Relaxed structures from a DFT study of interstitial Si in Al2O3 (R-3c)

They can include metastable forms and reference structures, such as a clean host or a free molecule. Learned potentials proposed many of the starting structures, and made any amorphous part.

A periodic cell (Al32O48Si, charge +3, atomic moments summing to 0.6 μB), relaxed in r2SCAN:
81
Lattice="-4.7595 -8.2436 0 -9.5189 0 0 -4.7595 -2.7479 -8.6638" pbc="T T T"
Al -14.314 -8.28 -8.44
Al -9.457 -8.271 -8.44
Al -11.894 -4.069 -8.44
O -11.208 -8.255 -7.668
O -13.428 -6.77 -7.668
O -11.031 -5.593 -7.669
O -13.337 -9.614 -7.616
O -8.575 -9.622 -7.605
O -15.926 -8.366 -7.604
O -8.79 -6.757 -7.616
O -13.537 -4.247 -7.615
O -11.164 -2.629 -7.605
O -6.276 -5.402 -7.525
O -8.662 -4.225 -7.524
O -6.447 -2.747 -7.525
Al -7.147 -6.934 -6.773
Al -9.553 -2.704 -6.774
Al -4.685 -2.736 -6.773
Al -11.888 -6.873 -6.533
Al -16.647 -9.622 -6.268
Al -11.916 -9.556 -6.27
Al -9.552 -5.558 -6.269
Al -14.196 -5.509 -6.27
Al -7.128 -4.127 -6.113
O -10.249 -9.715 -5.487
O -15.168 -6.872 -5.486
O -7.891 -5.684 -5.518
O -10.247 -4.035 -5.488
O -5.397 -4.008 -5.519
O -8.097 -2.688 -5.519
O -15.005 -9.724 -5.44
O -12.623 -8.127 -5.398
O -7.861 -8.149 -5.441
O -10.436 -6.885 -5.398
O -12.605 -5.611 -5.398
O -12.797 -2.749 -5.44
Al -9.511 -8.261 -4.584
Al -14.277 -8.238 -4.584
Al -11.875 -4.122 -4.584
Al -9.538 -2.725 -4.15
Al -7.139 -6.911 -4.149
Al -4.711 -2.739 -4.15
Al -11.889 -6.873 -3.98
Si -7.128 -4.125 -3.698
O -6.197 -8.244 -3.296
O -8.773 -6.965 -3.27
O -3.848 -4.128 -3.272
O -11.162 -2.872 -3.295
O -8.767 -1.281 -3.273
O -4.027 -1.258 -3.295
O -10.963 -8.264 -3.241
O -13.557 -6.978 -3.239
O -6.388 -5.498 -3.223
O -11.146 -5.376 -3.24
O -8.688 -4.08 -3.223
O -6.31 -2.796 -3.223
Al -2.369 -1.376 -2.544
Al -9.493 -5.496 -2.384
Al -4.758 -5.486 -2.385
Al -7.135 -1.391 -2.386
Al -14.261 -8.232 -1.957
Al -9.527 -8.249 -1.956
Al -11.877 -4.141 -1.957
O -12.614 -8.364 -1.101
O -7.863 -8.367 -1.143
O -10.235 -6.758 -1.101
O -12.815 -5.5 -1.1
O -7.857 -2.623 -1.052
O -3.089 -2.642 -1.144
O -10.434 -1.37 -1.143
O -5.492 -6.79 -1.044
O -8.065 -5.509 -1.05
O -10.254 -4.211 -1.044
O -5.463 -4.246 -1.05
O -5.64 -1.377 -1.043
Al -7.129 -4.125 -0.42
Al -11.888 -6.873 -0.282
Al -7.167 -6.924 -0.291
Al -4.685 -2.76 -0.292
Al -9.531 -2.693 -0.292
Al -2.37 -1.377 0.001

A periodic cell (Al32O48Si, charge +4), relaxed in HSE06:
81
Lattice="-4.7595 -8.2436 0 -9.5189 0 0 -4.7595 -2.7479 -8.6638" pbc="T T T"
Al -9.508 -8.266 -8.437
Al -11.922 -4.121 -8.437
Al -7.126 -4.103 -8.437
Al -14.278 -8.245 -8.232
O -8.739 -6.759 -7.664
O -11.003 -5.541 -7.664
O -8.815 -4.191 -7.663
O -8.584 -9.618 -7.58
O -13.554 -4.246 -7.58
O -6.418 -2.626 -7.58
O -13.319 -9.597 -7.539
O -15.928 -8.399 -7.539
O -11.132 -8.324 -7.539
O -13.588 -6.738 -7.539
O -6.262 -5.481 -7.539
O -11.161 -2.684 -7.539
Al -11.953 -6.864 -6.783
Al -7.118 -6.921 -6.783
Al -9.485 -2.707 -6.782
Al -4.759 -2.75 -6.767
Al -9.52 -5.498 -6.658
Al -16.668 -9.631 -6.249
Al -11.882 -9.622 -6.249
Al -14.284 -5.482 -6.25
O -15.006 -9.777 -5.411
O -10.253 -9.752 -5.411
O -12.589 -8.112 -5.411
O -7.867 -8.094 -5.398
O -15.239 -6.849 -5.411
O -12.593 -5.631 -5.398
O -5.467 -4.008 -5.411
O -8.095 -2.768 -5.397
O -12.834 -2.734 -5.411
O -10.254 -6.742 -5.349
O -8.07 -5.514 -5.349
O -10.228 -4.239 -5.349
Al -9.502 -8.34 -4.592
Al -14.278 -8.245 -4.577
Al -11.987 -4.091 -4.591
Al -7.065 -4.062 -4.592
Si -9.518 -5.497 -4.331
Al -11.972 -6.933 -4.071
Al -7.049 -6.903 -4.071
Al -9.535 -2.655 -4.071
Al -4.758 -2.749 -4.086
O -6.203 -8.26 -3.252
O -10.941 -8.226 -3.266
O -13.569 -6.986 -3.252
O -8.808 -6.756 -3.314
O -10.966 -5.481 -3.315
O -6.444 -5.364 -3.265
O -8.781 -4.251 -3.314
O -3.798 -4.146 -3.252
O -11.17 -2.9 -3.266
O -6.447 -2.882 -3.252
O -8.784 -1.242 -3.252
O -4.03 -1.218 -3.252
Al -4.753 -5.513 -2.413
Al -7.155 -1.373 -2.414
Al -2.369 -1.363 -2.414
Al -9.519 -5.498 -2.006
Al -9.552 -8.289 -1.88
Al -14.278 -8.245 -1.896
Al -11.919 -4.073 -1.88
Al -7.086 -4.131 -1.881
O -12.619 -8.369 -1.083
O -7.877 -8.311 -1.124
O -5.484 -6.749 -1.083
O -12.775 -5.513 -1.124
O -5.45 -4.257 -1.124
O -7.905 -2.671 -1.125
O -3.109 -2.595 -1.124
O -10.453 -1.377 -1.083
O -5.719 -1.398 -1.124
O -10.222 -6.805 -1
O -8.036 -5.454 -1
O -10.298 -4.236 -1
Al -4.759 -2.75 -0.431
Al -11.912 -6.891 -0.226
Al -7.116 -6.873 -0.226
Al -9.529 -2.729 -0.226

A periodic cell (Al32O48Si, charge +3, net moment 1 μB), relaxed in HSE06:
81
Lattice="-4.7595 -8.2436 0 -9.5189 0 0 -4.7595 -2.7479 -8.6638" pbc="T T T"
Al -14.288 -8.247 -8.452
Al -11.879 -4.112 -8.452
Al -7.145 -4.094 -8.453
O -13.347 -9.606 -7.598
O -13.556 -6.745 -7.642
O -6.21 -5.477 -7.643
O -13.545 -4.228 -7.641
O -8.791 -4.227 -7.597
O -11.171 -2.619 -7.598
O -8.579 -9.613 -7.546
O -11.182 -8.352 -7.545
O -15.912 -8.318 -7.54
O -8.788 -6.729 -7.545
O -11.003 -5.484 -7.542
O -6.394 -2.65 -7.542
Al -9.516 -8.232 -6.915
Al -11.959 -6.867 -6.789
Al -7.112 -6.799 -6.789
Al -4.718 -2.784 -6.79
Al -9.517 -2.736 -6.779
Al -14.276 -5.485 -6.497
Al -16.611 -9.639 -6.271
Al -11.947 -9.63 -6.271
Al -9.511 -5.43 -6.272
O -10.197 -9.618 -5.502
O -12.614 -8.117 -5.45
O -7.981 -8.13 -5.504
O -10.375 -6.954 -5.503
O -14.998 -9.728 -5.438
O -15.13 -6.764 -5.359
O -12.742 -5.585 -5.36
O -7.867 -5.609 -5.45
O -5.437 -4.109 -5.359
O -10.241 -3.99 -5.439
O -12.829 -2.73 -5.45
O -8.071 -2.739 -5.438
Al -14.257 -8.293 -4.609
Al -11.853 -4.064 -4.609
Al -7.198 -4.098 -4.609
Al -9.517 -8.233 -4.368
Al -11.854 -6.915 -4.105
Al -7.208 -6.867 -4.104
Al -9.517 -2.736 -4.102
Al -4.73 -2.67 -4.104
Al -4.757 -5.484 -3.955
O -13.515 -7.039 -3.354
O -6.485 -5.366 -3.354
O -3.791 -4.046 -3.355
O -6.236 -8.23 -3.322
O -11.159 -5.391 -3.321
O -8.605 -4.107 -3.276
O -11.16 -2.839 -3.275
O -6.396 -2.83 -3.321
O -8.785 -1.261 -3.275
O -10.968 -8.24 -3.232
O -8.799 -6.971 -3.231
O -4.024 -1.24 -3.231
Al -9.53 -5.481 -2.42
Al -7.133 -1.375 -2.42
Al -2.368 -1.353 -2.42
Al -14.268 -8.272 -1.984
Al -11.868 -4.084 -1.984
Al -7.176 -4.1 -1.984
Al -9.517 -8.233 -1.811
Si -4.757 -5.485 -1.53
O -12.632 -8.327 -1.106
O -7.849 -8.341 -1.073
O -5.496 -6.856 -1.058
O -10.258 -6.735 -1.074
O -8.041 -5.489 -1.105
O -12.72 -5.44 -1.057
O -10.241 -4.234 -1.13
O -5.575 -4.161 -1.057
O -7.858 -2.618 -1.131
O -3.119 -2.642 -1.106
O -10.45 -1.362 -1.13
O -5.685 -1.382 -1.072
Al -9.516 -2.737 -0.381
Al -11.911 -6.858 -0.219
Al -7.127 -6.847 -0.219
Al -4.75 -2.752 -0.219

A periodic cell (Al32O48Si, charge +2), relaxed in HSE06:
81
Lattice="-4.7595 -8.2436 0 -9.5189 0 0 -4.7595 -2.7479 -8.6638" pbc="T T T"
Al -14.287 -8.242 -8.459
Al -11.885 -4.113 -8.459
Al -7.142 -4.098 -8.457
O -13.35 -9.609 -7.611
O -13.565 -6.742 -7.637
O -6.202 -5.471 -7.639
O -13.543 -4.238 -7.637
O -8.796 -4.223 -7.609
O -11.165 -2.62 -7.609
O -8.577 -9.614 -7.538
O -11.187 -8.355 -7.54
O -15.897 -8.327 -7.53
O -8.789 -6.725 -7.539
O -11.001 -5.465 -7.532
O -6.409 -2.659 -7.531
Al -9.519 -8.231 -6.92
Al -11.965 -6.858 -6.796
Al -7.102 -6.798 -6.797
Al -4.722 -2.796 -6.796
Al -9.515 -2.735 -6.783
Al -14.277 -5.484 -6.42
Al -16.608 -9.634 -6.283
Al -11.945 -9.635 -6.282
Al -9.515 -5.431 -6.281
O -10.197 -9.611 -5.507
O -12.613 -8.133 -5.484
O -7.986 -8.134 -5.51
O -10.37 -6.956 -5.506
O -7.881 -5.602 -5.482
O -12.814 -2.719 -5.482
O -14.998 -9.734 -5.443
O -15.173 -6.8 -5.394
O -12.691 -5.602 -5.393
O -5.45 -4.056 -5.393
O -10.237 -3.987 -5.443
O -8.075 -2.737 -5.441
Al -14.254 -8.29 -4.632
Al -11.858 -4.062 -4.631
Al -7.198 -4.102 -4.629
Al -9.516 -8.232 -4.375
Al -11.855 -6.916 -4.137
Al -7.212 -6.867 -4.136
Al -9.516 -2.736 -4.096
Al -4.731 -2.668 -4.138
Al -4.755 -5.48 -3.671
O -13.494 -7.115 -3.421
O -6.563 -5.349 -3.42
O -3.735 -3.984 -3.42
O -6.24 -8.219 -3.317
O -11.166 -5.4 -3.315
O -8.619 -4.097 -3.274
O -11.144 -2.831 -3.274
O -6.387 -2.831 -3.315
O -8.786 -1.278 -3.274
O -10.967 -8.242 -3.244
O -8.804 -6.97 -3.241
O -4.022 -1.237 -3.243
Al -9.528 -5.475 -2.425
Al -7.138 -1.377 -2.425
Al -2.363 -1.355 -2.425
Al -14.271 -8.252 -1.989
Al -11.883 -4.097 -1.988
Al -7.156 -4.109 -1.987
Al -9.518 -8.236 -1.823
Si -4.754 -5.488 -1.474
O -12.629 -8.324 -1.112
O -7.853 -8.343 -1.077
O -10.255 -6.738 -1.08
O -8.04 -5.496 -1.109
O -10.24 -4.231 -1.129
O -7.859 -2.618 -1.13
O -3.122 -2.639 -1.112
O -10.45 -1.364 -1.129
O -5.684 -1.38 -1.077
O -5.474 -6.897 -0.961
O -12.694 -5.402 -0.958
O -5.619 -4.162 -0.962
Al -9.515 -2.737 -0.358
Al -11.908 -6.854 -0.221
Al -7.122 -6.854 -0.222
Al -4.755 -2.755 -0.224

A periodic cell (Al32O48Si, charge +1, net moment 1 μB), relaxed in HSE06:
81
Lattice="-4.7595 -8.2436 0 -9.5189 0 0 -4.7595 -2.7479 -8.6638" pbc="T T T"
Al -14.283 -8.266 -8.431
Al -9.524 -8.26 -8.431
Al -11.908 -4.142 -8.431
O -8.588 -9.62 -7.589
O -15.929 -8.396 -7.588
O -11.173 -8.347 -7.586
O -13.533 -6.793 -7.586
O -11.008 -5.527 -7.586
O -11.199 -2.649 -7.589
O -13.374 -9.629 -7.545
O -8.799 -6.79 -7.545
O -13.542 -4.247 -7.544
O -6.136 -5.632 -7.447
O -8.941 -4.268 -7.447
Al -7.146 -4.142 -7.355
O -6.359 -2.523 -7.448
Al -11.905 -6.89 -6.756
Al -7.138 -6.961 -6.728
Al -9.592 -2.737 -6.729
Al -4.706 -2.725 -6.729
Al -16.665 -9.637 -6.328
Al -11.883 -9.588 -6.229
Al -14.253 -5.559 -6.229
Al -9.58 -5.521 -6.229
O -7.847 -5.575 -5.462
O -5.556 -4.034 -5.463
O -8.034 -2.819 -5.462
O -15.041 -9.756 -5.397
O -10.249 -9.733 -5.393
O -7.856 -8.174 -5.398
O -12.623 -8.138 -5.418
O -15.194 -6.902 -5.392
O -10.466 -6.887 -5.419
O -12.626 -5.646 -5.418
O -10.272 -4.035 -5.393
O -12.818 -2.741 -5.397
Al -14.247 -8.251 -4.597
Al -9.555 -8.237 -4.597
Al -11.913 -4.181 -4.597
Al -7.145 -4.142 -4.47
Al -11.905 -6.889 -4.082
Al -7.133 -6.834 -4.111
Al -9.483 -2.806 -4.112
Al -4.82 -2.784 -4.112
O -6.165 -8.198 -3.341
O -8.81 -6.96 -3.327
O -3.87 -4.174 -3.328
O -11.148 -2.962 -3.341
O -8.756 -1.289 -3.327
O -4.123 -1.263 -3.341
O -10.992 -8.252 -3.246
O -13.541 -6.997 -3.246
O -11.181 -5.416 -3.247
O -6.421 -5.395 -3.239
O -8.593 -4.142 -3.239
O -6.421 -2.886 -3.238
Al -2.386 -1.394 -3.235
Al -9.522 -5.512 -2.403
Al -4.769 -5.515 -2.403
Al -7.144 -1.398 -2.403
Al -14.234 -8.242 -1.96
Al -9.569 -8.231 -1.959
Al -11.912 -4.196 -1.959
Al -7.145 -4.141 -1.869
O -7.964 -8.137 -1.173
O -3.277 -2.854 -1.175
O -10.195 -1.434 -1.173
O -12.605 -8.376 -1.1
O -10.268 -6.754 -1.1
O -5.501 -6.803 -1.081
O -12.842 -5.54 -1.1
O -8.084 -5.49 -1.071
O -5.508 -4.283 -1.071
O -10.271 -4.237 -1.08
O -7.843 -2.656 -1.071
O -5.665 -1.387 -1.08
Si -2.385 -1.394 -0.888
Al -11.905 -6.89 -0.28
Al -7.15 -6.849 -0.206
Al -9.488 -2.784 -0.206
Al -4.799 -2.792 -0.206

A periodic cell (Al32O48Si), relaxed in HSE06:
81
Lattice="-4.7595 -8.2436 0 -9.5189 0 0 -4.7595 -2.7479 -8.6638" pbc="T T T"
Al -14.283 -8.291 -8.447
Al -9.537 -8.24 -8.374
Al -11.879 -4.081 -8.448
Al -7.208 -4.103 -8.447
O -13.35 -9.664 -7.594
O -8.591 -9.563 -7.554
O -11.155 -8.397 -7.554
O -15.933 -8.326 -7.574
O -13.381 -7.078 -7.574
O -8.863 -6.759 -7.554
Si -14.296 -5.492 -7.566
O -11.023 -5.491 -7.574
O -6.608 -5.49 -7.571
O -8.863 -4.224 -7.594
O -13.382 -3.905 -7.575
O -6.415 -2.655 -7.574
O -11.156 -2.585 -7.594
Al -9.537 -2.744 -6.774
Al -11.878 -6.903 -6.7
Al -7.207 -6.88 -6.7
Al -4.765 -2.692 -6.699
Al -16.672 -9.613 -6.258
Al -11.918 -9.618 -6.258
Al -9.54 -5.489 -6.258
O -15.022 -9.739 -5.417
O -10.263 -9.705 -5.411
O -7.906 -8.138 -5.411
O -10.441 -6.88 -5.411
Al -14.296 -5.493 -5.398
O -10.257 -3.999 -5.417
O -8.091 -2.741 -5.416
O -12.627 -8.169 -5.331
O -15.298 -6.957 -5.273
O -12.527 -5.628 -5.272
O -7.929 -5.602 -5.331
O -5.544 -3.893 -5.274
O -12.814 -2.709 -5.331
Al -9.536 -8.24 -4.578
Al -14.303 -8.299 -4.548
Al -11.862 -4.095 -4.547
Al -7.203 -4.083 -4.548
Al -9.537 -2.744 -4.157
Al -11.88 -6.885 -4.055
Al -7.191 -6.889 -4.055
Al -4.779 -2.704 -4.055
O -13.587 -6.949 -3.259
O -6.394 -5.375 -3.26
O -3.869 -4.15 -3.259
O -10.971 -8.24 -3.242
O -6.254 -8.24 -3.242
O -8.819 -6.996 -3.241
O -11.178 -5.396 -3.242
O -8.628 -4.086 -3.226
O -11.152 -2.859 -3.224
O -6.417 -2.838 -3.241
O -8.828 -1.285 -3.226
O -4.06 -1.238 -3.241
Al -9.539 -5.532 -2.428
Al -7.12 -1.352 -2.429
Al -2.431 -1.349 -2.428
Al -4.777 -5.493 -2.326
Al -14.303 -8.183 -1.936
Al -9.537 -8.24 -1.905
Al -11.963 -4.154 -1.936
Al -7.103 -4.141 -1.937
O -12.625 -8.313 -1.153
O -8.054 -5.529 -1.154
O -10.304 -4.345 -1.209
O -7.769 -2.609 -1.211
O -3.17 -2.638 -1.153
O -10.538 -1.282 -1.21
O -7.905 -8.345 -1.073
O -10.263 -6.777 -1.073
O -5.503 -6.744 -1.068
O -12.85 -5.496 -1.068
O -5.497 -4.24 -1.068
Al -9.537 -2.746 -1.083
O -5.682 -1.358 -1.073
Al -11.917 -6.862 -0.226
Al -7.152 -6.867 -0.226
Al -4.78 -2.748 -0.226

A periodic cell (Al32O48Si, charge -1, net moment 1 μB), relaxed in HSE06:
81
Lattice="-4.7595 -8.2436 0 -9.5189 0 0 -4.7595 -2.7479 -8.6638" pbc="T T T"
Al -14.296 -8.265 -8.418
Al -9.518 -8.272 -8.418
Al -11.901 -4.13 -8.419
O -8.592 -9.624 -7.551
O -15.929 -8.39 -7.55
O -11.174 -8.35 -7.579
O -13.536 -6.79 -7.58
O -11.004 -5.525 -7.58
Al -7.146 -4.141 -7.646
O -11.193 -2.652 -7.551
O -13.356 -9.608 -7.534
O -8.825 -6.786 -7.534
O -6.154 -5.604 -7.461
O -13.533 -4.272 -7.534
O -8.907 -4.268 -7.46
O -6.375 -2.551 -7.461
Al -11.905 -6.889 -6.744
Al -7.151 -6.94 -6.732
Al -9.566 -2.737 -6.732
Al -4.719 -2.747 -6.732
Al -11.899 -9.606 -6.228
Al -14.261 -5.536 -6.229
Al -9.556 -5.527 -6.228
Al -16.664 -9.637 -6.115
O -14.89 -9.75 -5.448
O -10.264 -9.737 -5.417
O -12.613 -8.133 -5.414
O -7.937 -8.046 -5.449
O -15.19 -6.888 -5.418
O -10.476 -6.881 -5.414
O -12.627 -5.657 -5.414
O -7.859 -5.574 -5.432
O -10.262 -4.046 -5.419
O -5.55 -4.045 -5.432
O -12.889 -2.875 -5.449
O -8.028 -2.808 -5.432
Al -14.242 -8.232 -4.59
Al -9.574 -8.243 -4.59
Al -11.899 -4.194 -4.59
Al -7.145 -4.142 -4.509
Al -11.905 -6.889 -4.077
Al -7.147 -6.829 -4.111
Al -9.472 -2.797 -4.111
Al -4.818 -2.798 -4.111
Al -2.386 -1.394 -3.383
O -6.106 -8.114 -3.344
O -8.828 -6.95 -3.315
O -3.87 -4.194 -3.316
O -11.105 -3.055 -3.343
O -8.737 -1.278 -3.315
O -4.225 -1.255 -3.344
O -11.022 -8.238 -3.235
O -13.515 -6.978 -3.235
O -11.178 -5.449 -3.236
O -6.421 -5.389 -3.236
O -8.589 -4.145 -3.236
O -6.426 -2.889 -3.236
Al -9.527 -5.51 -2.387
Al -4.769 -5.52 -2.386
Al -7.139 -1.395 -2.386
Al -14.23 -8.242 -1.959
Al -9.571 -8.227 -1.958
Al -11.913 -4.2 -1.959
Al -7.145 -4.142 -1.894
Si -2.385 -1.394 -1.16
O -12.581 -8.364 -1.075
O -8.05 -8.046 -1.114
O -5.5 -6.798 -1.067
O -10.29 -6.739 -1.075
O -12.843 -5.567 -1.074
O -8.089 -5.461 -1.062
O -5.531 -4.301 -1.062
O -10.267 -4.24 -1.067
O -3.312 -2.975 -1.115
O -7.816 -2.666 -1.063
O -10.074 -1.406 -1.115
O -5.669 -1.389 -1.067
Al -11.904 -6.89 -0.196
Al -7.16 -6.838 -0.215
Al -9.473 -2.781 -0.216
Al -4.803 -2.807 -0.216

A periodic cell (Al32O48Si, charge -2), relaxed in HSE06:
81
Lattice="-4.7595 -8.2436 0 -9.5189 0 0 -4.7595 -2.7479 -8.6638" pbc="T T T"
Al -7.172 -4.094 -8.455
Al -14.262 -8.179 -8.441
Al -9.536 -8.175 -8.433
Al -11.967 -4.04 -8.13
O -15.762 -10.684 -7.732
O -8.63 -9.523 -7.733
O -13.82 -4.16 -7.744
O -13.355 -9.559 -7.592
O -11.189 -8.325 -7.591
O -15.898 -8.187 -7.619
O -13.546 -6.7 -7.557
O -8.778 -6.713 -7.59
O -10.934 -5.564 -7.608
O -6.274 -5.464 -7.614
O -8.8 -4.2 -7.586
O -6.493 -2.591 -7.6
Al -4.86 -2.585 -6.818
Al -11.905 -6.881 -6.7
Al -7.146 -6.743 -6.737
Al -9.485 -2.717 -6.725
Al -16.4 -9.292 -6.333
Al -9.486 -5.501 -6.287
Al -14.265 -5.419 -6.252
O -12.093 -4.007 -6.343
Al -11.95 -9.593 -6.25
O -7.873 -7.987 -5.451
O -14.809 -9.638 -5.445
O -10.365 -9.627 -5.447
O -12.618 -8.172 -5.375
O -15.2 -6.846 -5.413
O -10.44 -6.847 -5.399
O -7.87 -5.577 -5.414
O -5.608 -4.085 -5.367
Si -12.623 -2.68 -5.404
O -8.026 -2.728 -5.401
O -10.002 -4.051 -5.304
O -12.727 -5.862 -5.248
Al -11.668 -4.481 -4.676
Al -9.512 -8.277 -4.596
Al -14.255 -8.194 -4.535
Al -7.199 -4.12 -4.548
Al -7.148 -6.851 -4.101
Al -11.924 -6.989 -4.029
Al -4.816 -2.93 -4.008
Al -9.511 -2.717 -4.042
O -6.233 -8.245 -3.283
O -8.796 -6.975 -3.256
O -4.047 -1.26 -3.271
O -10.978 -8.271 -3.203
O -13.566 -7.03 -3.173
O -11.161 -5.449 -3.234
O -6.444 -5.403 -3.209
O -8.583 -4.121 -3.206
O -6.442 -2.867 -3.197
O -8.773 -1.254 -3.193
O -3.933 -4.193 -3.056
O -11.028 -2.854 -3.053
Al -9.514 -5.495 -2.393
Al -4.803 -5.543 -2.353
Al -2.388 -1.383 -2.444
Al -7.143 -1.386 -2.285
Al -11.939 -4.09 -1.953
Al -14.288 -8.258 -1.895
Al -9.533 -8.237 -1.927
Al -7.159 -4.105 -1.896
O -12.636 -8.355 -1.052
O -7.897 -8.323 -1.095
O -5.534 -6.761 -1.097
O -10.245 -6.711 -1.125
O -12.812 -5.477 -1.084
O -8.071 -5.478 -1.068
O -10.248 -4.229 -1.072
O -7.89 -2.64 -1.05
O -3.148 -2.604 -1.081
O -5.675 -1.363 -1.083
O -10.513 -1.325 -1.099
O -5.531 -4.24 -1.038
Al -11.915 -6.848 -0.284
Al -9.567 -2.703 -0.275
Al -4.8 -2.72 -0.253
Al -7.163 -6.849 -0.235

A periodic cell (Al32O48Si, charge -3, net moment 1 μB), relaxed in HSE06:
81
Lattice="-4.7595 -8.2436 0 -9.5189 0 0 -4.7595 -2.7479 -8.6638" pbc="T T T"
Al -14.281 -8.27 -8.406
Al -9.479 -8.252 -8.389
Al -11.898 -4.133 -8.386
Al -6.991 -4.066 -8.099
O -11.192 -10.566 -7.839
O -6.176 -5.745 -7.707
O -15.946 -8.413 -7.594
O -11.15 -8.254 -7.624
O -13.477 -6.799 -7.589
O -8.783 -6.759 -7.595
O -10.945 -5.483 -7.576
O -13.551 -4.262 -7.572
O -11.185 -2.656 -7.552
O -13.45 -9.587 -7.519
O -8.592 -9.643 -7.526
O -8.77 -4.204 -7.524
Al -7.159 -6.951 -6.725
Al -11.841 -6.883 -6.731
Al -9.562 -2.71 -6.705
Al -4.832 -2.812 -6.628
Al -11.911 -9.587 -6.392
Al -14.21 -5.697 -6.359
O -6.339 -3.861 -6.366
Al -9.584 -5.52 -6.278
Al -16.689 -9.636 -6.226
O -15.236 -7.134 -5.518
O -8.006 -5.732 -5.461
O -15.068 -9.755 -5.359
O -10.281 -9.709 -5.416
O -7.898 -8.176 -5.415
O -12.611 -8.148 -5.418
O -10.406 -6.924 -5.43
O -12.44 -5.666 -5.445
O -10.247 -4.02 -5.388
O -12.773 -2.733 -5.392
O -8.192 -2.596 -5.386
Al -7.42 -4.114 -4.925
Al -14.263 -8.289 -4.558
Al -9.491 -8.237 -4.57
Si -5.357 -4.681 -4.567
Al -11.925 -4.109 -4.528
Al -11.857 -6.867 -4.103
Al -7.076 -6.777 -4.026
Al -9.545 -2.708 -4.047
Al -4.822 -2.635 -3.919
O -8.811 -6.956 -3.271
O -11.119 -5.386 -3.253
O -8.578 -4.106 -3.289
O -6.173 -8.258 -3.217
O -10.958 -8.22 -3.225
O -13.473 -7.027 -3.228
O -11.103 -2.8 -3.167
O -8.777 -1.254 -3.199
O -4.006 -1.202 -3.212
O -3.629 -4.012 -3.062
O -6.379 -2.686 -2.988
O -6.587 -5.775 -2.615
Al -9.497 -5.473 -2.408
Al -4.71 -5.506 -2.363
Al -7.138 -1.29 -2.324
Al -2.361 -1.334 -2.295
Al -7.089 -4.088 -1.991
Al -14.244 -8.247 -1.912
Al -9.506 -8.199 -1.916
Al -11.847 -4.071 -1.839
O -7.863 -8.259 -1.163
O -10.265 -6.754 -1.076
O -10.213 -4.232 -1.108
O -5.432 -4.205 -1.054
O -12.601 -8.357 -1.047
O -5.259 -6.779 -1.007
O -12.747 -5.478 -1.032
O -8.164 -5.418 -0.999
O -7.865 -2.63 -1.03
O -3.066 -2.564 -1.018
O -10.41 -1.337 -1.009
O -5.639 -1.296 -0.985
Al -7.037 -6.768 -0.534
Al -9.51 -2.762 -0.263
Al -11.894 -6.875 -0.199
Al -4.701 -2.709 -0.238

A periodic cell (Al32O48Si, charge -4), relaxed in HSE06:
81
Lattice="-4.7595 -8.2436 0 -9.5189 0 0 -4.7595 -2.7479 -8.6638" pbc="T T T"
Al -9.519 -8.231 -8.369
Al -11.898 -4.134 -8.39
Al -14.302 -8.244 -8.337
Al -7.011 -4.036 -8.186
O -11.255 -10.502 -7.906
O -6.224 -5.756 -7.737
O -15.978 -8.43 -7.6
O -11.155 -8.201 -7.583
O -8.796 -6.754 -7.604
O -10.954 -5.468 -7.565
O -13.552 -4.23 -7.575
O -13.516 -9.568 -7.452
O -8.601 -9.628 -7.543
O -13.523 -6.727 -7.54
O -8.774 -4.191 -7.54
O -11.202 -2.661 -7.534
Al -7.176 -6.963 -6.726
Al -11.897 -6.838 -6.706
Al -9.569 -2.721 -6.688
Al -4.857 -2.735 -6.74
O -6.245 -3.88 -6.488
Al -11.94 -9.544 -6.444
Al -14.351 -5.563 -6.333
Al -9.598 -5.523 -6.276
Al -16.695 -9.655 -6.213
O -15.234 -7.174 -5.586
O -10.302 -9.742 -5.455
O -8.013 -5.719 -5.51
O -7.92 -8.196 -5.433
O -12.615 -8.138 -5.416
O -10.41 -6.922 -5.418
O -12.434 -5.632 -5.407
O -10.239 -4.02 -5.385
O -12.835 -2.763 -5.401
O -8.146 -2.64 -5.408
O -15.069 -9.781 -5.342
Al -7.271 -4.137 -5.041
Al -14.266 -8.281 -4.575
Al -9.507 -8.274 -4.58
Al -11.899 -4.103 -4.517
Si -5.382 -4.899 -4.288
Al -11.832 -6.859 -4.094
Al -7.084 -6.724 -3.988
Al -9.475 -2.741 -4.043
Al -4.806 -2.735 -3.927
O -8.848 -6.978 -3.292
O -6.154 -8.251 -3.233
O -10.952 -8.241 -3.234
O -13.39 -7.097 -3.187
O -11.096 -5.379 -3.232
O -8.565 -4.122 -3.249
O -11.031 -2.772 -3.164
O -8.757 -1.274 -3.206
O -4.011 -1.232 -3.247
O -3.532 -3.906 -3.07
O -6.357 -2.663 -2.992
O -6.8 -5.931 -2.411
Al -9.474 -5.477 -2.363
Al -4.597 -5.517 -2.307
Al -7.136 -1.296 -2.323
Al -2.359 -1.337 -2.344
Al -7.055 -4.11 -2.052
Al -14.218 -8.26 -1.93
Al -9.518 -8.212 -1.941
Al -11.804 -4.032 -1.839
O -7.873 -8.283 -1.194
O -10.273 -6.773 -1.076
O -10.218 -4.22 -1.086
O -12.589 -8.364 -1.036
O -5.191 -6.778 -1.009
O -12.716 -5.445 -1.037
O -5.427 -4.21 -1.043
O -7.853 -2.625 -1.028
O -3.06 -2.538 -1.02
O -10.401 -1.327 -1.007
O -5.633 -1.297 -0.98
O -8.23 -5.383 -0.879
Al -7.028 -6.737 -0.728
Al -11.89 -6.87 -0.208
Al -9.495 -2.769 -0.243
Al -4.699 -2.704 -0.237
